Relaxed structures: Li2FeCo3O8

In Li2FeCo3O8, every Fe atom was replaced by V, Mn or Ni. Each began in the structure of Li2FeCo3O8, and the atoms and the lattice relaxed within its symmetry.

Li2FeCo3O8 (R3m), spin-polarized, relaxed in PBE (VASP):
{"group": "R3m", "cell": {"a": 5.695, "c": 14.12}, "sites": [["Co", "9b", 0.1702, 0.3403, 0.3316], ["Fe", "3a", 0, 0, 0.1178], ["Li", "3a", 0, 0, 0.5022], ["Li", "3a", 0, 0, 0.8785], ["O", "3a", 0, 0, 0.2591], ["O", "3a", 0, 0, 0.7363], ["O", "9b", 0.0272, 0.5136, 0.2637], ["O", "9b", 0.1772, 0.3545, 0.0734]]}

Li2NiCo3O8 (R3m), spin-polarized, relaxed in PBE (VASP):
{"group": "R3m", "cell": {"a": 5.669, "c": 14.113}, "sites": [["Co", "9b", 0.0061, 0.5031, 0.0014], ["Li", "3a", 0, 0, 0.1222], ["Li", "3a", 0, 0, 0.498], ["Ni", "3a", 0, 0, 0.8809], ["O", "3a", 0, 0, 0.2632], ["O", "3a", 0, 0, 0.7405], ["O", "9b", 0.0242, 0.5121, 0.2606], ["O", "9b", 0.1797, 0.3594, 0.0697]]}
